Relaxed structures: Sc3Sb2Te

Films of Sc3Sb2Te were cut with (010) or (100) faces. Each has the bulk's composition, and bare surfaces. Indices refer to the conventional cell of the ordered crystal (C2/m). On the cubic axes of the simpler crystal in which Sb and Te aren't told apart, (010) is of the type {110} and (100) is of the type {100}. The in-plane lattice was held at the bulk's, and all atoms relaxed.

Sc3Sb2Te (C2/m), relaxed in r2SCAN+SOC:
{"group": "C2/m", "cell": {"a": 7.2, "b": 12.488, "c": 4.161, "beta": 125.28}, "sites": [["Sb", "4h", 0, 0.1647, 0.5], ["Sc", "2a", 0, 0, 0], ["Sc", "4g", 0, 0.3264, 0], ["Te", "2d", 0, 0.5, 0.5]]}

The (010) surface of Sc3Sb2Te (C2/m), 12.3 Å film, relaxed in r2SCAN:
12
Lattice="5.8778 0.0027 0 -0.003 4.1628 0 0 0 23.4015" pbc="T T F"
Sb 2.939 0.001 6.313
Sc 0 0 6.767
Sc 2.937 2.083 8.423
Te -0.001 2.081 8.681
Sb 2.939 0.001 10.556
Sc 0 0 10.84
Sc 2.937 2.083 12.561
Sb -0.001 2.081 12.846
Te 2.939 0.001 14.72
Sc 0 0 14.979
Sc 2.937 2.083 16.635
Sb -0.001 2.081 17.089

The (010) surface of Sc3Sb2Te (C2/m), 12.3 Å film, relaxed in PBEsol:
12
Lattice="5.8003 0.0015 0 -0.0038 4.1054 0 0 0 23.4015" pbc="T T F"
Sb 2.9 0.001 6.362
Sc 0 0 6.836
Sc 2.898 2.053 8.478
Te -0.002 2.053 8.742
Sb 2.9 0.001 10.562
Sc 0 0 10.841
Sc 2.898 2.053 12.561
Sb -0.002 2.053 12.839
Te 2.9 0.001 14.66
Sc 0 0 14.923
Sc 2.898 2.053 16.566
Sb -0.002 2.053 17.039

The (010) surface of Sc3Sb2Te (C2/m), 12.3 Å film, relaxed in r2SCAN+SOC:
12
Lattice="5.8769 0.0024 0 -0.0032 4.1605 0 0 0 23.4015" pbc="T T F"
Sb 2.938 0.001 6.314
Sc 0 0 6.766
Sc 2.937 2.081 8.424
Te -0.002 2.08 8.682
Sb 2.938 0.001 10.556
Sc 0 0 10.839
Sc 2.937 2.081 12.562
Sb -0.002 2.08 12.846
Te 2.938 0.001 14.72
Sc 0 0 14.977
Sc 2.937 2.081 16.636
Sb -0.002 2.08 17.087

The (100) surface of Sc3Sb2Te (C2/m), 14.5 Å film, relaxed in r2SCAN:
30
Lattice="4.1628 0 0 0 12.4863 0 0 0 24.6019" pbc="T T F"
Te 0.01 0 6.252
Sb 0.01 4.18 6.293
Sb 0.01 8.306 6.293
Sc 2.092 2.189 6.624
Sc 2.092 6.243 6.566
Sc 2.092 10.297 6.624
Sc 0.01 0 9.313
Sc 0.01 4.086 9.346
Sc 0.01 8.401 9.346
Sb 2.092 2.056 9.411
Te 2.092 6.243 9.389
Sb 2.092 10.431 9.411
Te 0.01 0 12.301
Sc 2.092 2.163 12.301
Sb 0.01 4.183 12.301
Sc 2.092 6.243 12.301
Sb 0.01 8.303 12.301
Sc 2.092 10.323 12.301
Sb 2.092 2.056 15.191
Te 2.092 6.243 15.213
Sb 2.092 10.431 15.191
Sc 0.01 0 15.289
Sc 0.01 4.086 15.256
Sc 0.01 8.401 15.256
Sc 2.092 2.189 17.978
Sc 2.092 6.243 18.036
Sc 2.092 10.297 17.978
Te 0.01 0 18.35
Sb 0.01 4.18 18.309
Sb 0.01 8.306 18.309

The (100) surface of Sc3Sb2Te (C2/m), 14.5 Å film, relaxed in PBEsol:
30
Lattice="4.1054 0 0 0 12.3162 0 0 0 24.6019" pbc="T T F"
Te 0.01 0 6.331
Sb 0.01 4.123 6.361
Sb 0.01 8.193 6.361
Sc 2.063 6.158 6.639
Sc 2.063 2.144 6.69
Sc 2.063 10.172 6.69
Sc 0.01 0 9.357
Sc 0.01 4.045 9.382
Te 2.063 6.158 9.431
Sc 0.01 8.271 9.382
Sb 2.063 2.031 9.452
Sb 2.063 10.285 9.452
Te 0.01 0 12.301
Sc 2.063 2.116 12.301
Sb 0.01 4.122 12.301
Sc 2.063 6.158 12.301
Sb 0.01 8.194 12.301
Sc 2.063 10.2 12.301
Sc 0.01 0 15.245
Sb 2.063 2.031 15.15
Sc 0.01 4.045 15.219
Te 2.063 6.158 15.171
Sc 0.01 8.271 15.219
Sb 2.063 10.285 15.15
Sc 2.063 2.144 17.912
Sc 2.063 10.172 17.912
Sc 2.063 6.158 17.963
Sb 0.011 4.123 18.24
Sb 0.011 8.193 18.24
Te 0.011 0 18.271

The (100) surface of Sc3Sb2Te (C2/m), 14.5 Å film, relaxed in r2SCAN+SOC:
30
Lattice="4.1605 0 0 0 12.489 0 0 0 24.6019" pbc="T T F"
Te 0.01 0 6.252
Sb 0.01 4.181 6.293
Sb 0.01 8.308 6.293
Sc 2.091 2.19 6.624
Sc 2.091 6.245 6.566
Sc 2.091 10.299 6.624
Sc 0.01 0 9.313
Sc 0.01 4.086 9.346
Sc 0.01 8.403 9.346
Sb 2.091 2.056 9.412
Te 2.091 6.245 9.389
Sb 2.091 10.433 9.412
Te 0.01 0 12.301
Sc 2.091 2.164 12.301
Sb 0.01 4.185 12.301
Sc 2.091 6.245 12.301
Sb 0.01 8.304 12.301
Sc 2.091 10.325 12.301
Sb 2.091 2.056 15.19
Te 2.091 6.245 15.213
Sb 2.091 10.433 15.19
Sc 0.01 0 15.289
Sc 0.01 4.086 15.256
Sc 0.01 8.403 15.256
Sc 2.091 2.19 17.978
Sc 2.091 6.245 18.036
Sc 2.091 10.299 17.978
Te 0.01 0 18.35
Sb 0.01 4.181 18.308
Sb 0.01 8.308 18.308
